Relaxed structures: MgAuGa

Biaxial strain was applied to MgAuGa in the (11-20) plane. Positive strain is tensile. The atoms and the rest of the lattice relaxed, so that the only stress is the imposed one.

MgAuGa (P-62m), relaxed in r2SCAN (VASP):
{"group": "P-62m", "cell": {"a": 7.356, "c": 3.386}, "sites": [["Au", "1a", 0, 0, 0], ["Au", "2d", "1/3", "2/3", 0.5], ["Ga", "3g", 0, 0.2829, 0.5], ["Mg", "3f", 0, 0.6181, 0]]}

MgAuGa (P-62m), -2% biaxial strain in the (11-20) plane, relaxed in r2SCAN (VASP):
{"group": "Amm2", "cell": {"a": 3.318, "b": 12.489, "c": 7.502}, "sites": [["Au", "2a", 0, 0, 0.9993], ["Au", "4e", 0.5, 0.1662, 0.4996], ["Ga", "2b", 0.5, 0, 0.7176], ["Ga", "4e", 0.5, 0.1422, 0.1441], ["Mg", "2a", 0, 0, 0.3784], ["Mg", "4d", 0, 0.1909, 0.8086]]}

MgAuGa (P-62m), -2% biaxial strain in the (11-20) plane, relaxed in PBEsol (VASP):
{"group": "Amm2", "cell": {"a": 3.25, "b": 12.537, "c": 7.523}, "sites": [["Au", "2a", 0, 0, 0.9992], ["Au", "4e", 0.5, 0.1663, 0.4999], ["Ga", "2b", 0.5, 0, 0.7162], ["Ga", "4e", 0.5, 0.1427, 0.1444], ["Mg", "2a", 0, 0, 0.3778], ["Mg", "4d", 0, 0.1904, 0.8091]]}

MgAuGa (P-62m), -1% biaxial strain in the (11-20) plane, relaxed in r2SCAN (VASP):
{"group": "Amm2", "cell": {"a": 3.352, "b": 12.616, "c": 7.426}, "sites": [["Au", "2a", 0, 0, 0.9996], ["Au", "4e", 0.5, 0.1665, 0.4998], ["Ga", "2b", 0.5, 0, 0.7174], ["Ga", "4e", 0.5, 0.1417, 0.1428], ["Mg", "2a", 0, 0, 0.3803], ["Mg", "4d", 0, 0.1909, 0.8088]]}

MgAuGa (P-62m), -1% biaxial strain in the (11-20) plane, relaxed in PBEsol (VASP):
{"group": "Amm2", "cell": {"a": 3.283, "b": 12.665, "c": 7.451}, "sites": [["Au", "2a", 0, 0, 0.9997], ["Au", "4e", 0.5, 0.1665, 0.4999], ["Ga", "2b", 0.5, 0, 0.7161], ["Ga", "4e", 0.5, 0.1423, 0.1431], ["Mg", "2a", 0, 0, 0.3796], ["Mg", "4d", 0, 0.1905, 0.8092]]}

MgAuGa (P-62m), +1% biaxial strain in the (11-20) plane, relaxed in r2SCAN (VASP):
{"group": "Amm2", "cell": {"a": 3.419, "b": 12.871, "c": 7.3}, "sites": [["Au", "2a", 0, 0, 0.9999], ["Au", "4e", 0.5, 0.1668, 0.4997], ["Ga", "2b", 0.5, 0, 0.2831], ["Ga", "4e", 0.5, 0.1412, 0.8597], ["Mg", "2a", 0, 0, 0.6168], ["Mg", "4d", 0, 0.191, 0.1907]]}

MgAuGa (P-62m), +1% biaxial strain in the (11-20) plane, relaxed in PBEsol (VASP):
{"group": "Amm2", "cell": {"a": 3.349, "b": 12.921, "c": 7.325}, "sites": [["Au", "2a", 0, 0, 0.9998], ["Au", "4e", 0.5, 0.1668, 0.4998], ["Ga", "2b", 0.5, 0, 0.2836], ["Ga", "4e", 0.5, 0.1414, 0.8594], ["Mg", "2a", 0, 0, 0.6171], ["Mg", "4d", 0, 0.1909, 0.1906]]}

MgAuGa (P-62m), +2% biaxial strain in the (11-20) plane, relaxed in r2SCAN (VASP):
{"group": "Amm2", "cell": {"a": 3.453, "b": 12.999, "c": 7.251}, "sites": [["Au", "2a", 0, 0, 0.0001], ["Au", "4e", 0.5, 0.1669, 0.4994], ["Ga", "2b", 0.5, 0, 0.2831], ["Ga", "4e", 0.5, 0.1408, 0.8607], ["Mg", "2a", 0, 0, 0.6156], ["Mg", "4d", 0, 0.1912, 0.1906]]}

MgAuGa (P-62m), +2% biaxial strain in the (11-20) plane, relaxed in PBEsol (VASP):
{"group": "Amm2", "cell": {"a": 3.382, "b": 13.049, "c": 7.272}, "sites": [["Au", "2a", 0, 0, 0.9998], ["Au", "4e", 0.5, 0.1669, 0.4997], ["Ga", "2b", 0.5, 0, 0.2834], ["Ga", "4e", 0.5, 0.1409, 0.8604], ["Mg", "2a", 0, 0, 0.6157], ["Mg", "4d", 0, 0.1911, 0.1905]]}

MgAuGa (P-62m), +2% biaxial strain in the (11-20) plane, other dimensions held, relaxed in r2SCAN (VASP):
{"group": "Amm2", "cell": {"a": 3.453, "b": 12.999, "c": 7.358}, "sites": [["Au", "2a", 0, 0, 0], ["Au", "4e", 0.5, 0.1668, 0.4997], ["Ga", "2b", 0.5, 0, 0.2832], ["Ga", "4e", 0.5, 0.1412, 0.8597], ["Mg", "2a", 0, 0, 0.6171], ["Mg", "4d", 0, 0.1908, 0.1905]]}

MgAuGa (P-62m), +2% biaxial strain in the (11-20) plane, other dimensions held, relaxed in PBEsol (VASP):
{"group": "Amm2", "cell": {"a": 3.382, "b": 13.049, "c": 7.386}, "sites": [["Au", "2a", 0, 0, 0.9999], ["Au", "4e", 0.5, 0.1668, 0.4999], ["Ga", "2b", 0.5, 0, 0.283], ["Ga", "4e", 0.5, 0.1411, 0.8595], ["Mg", "2a", 0, 0, 0.6169], ["Mg", "4d", 0, 0.191, 0.1907]]}
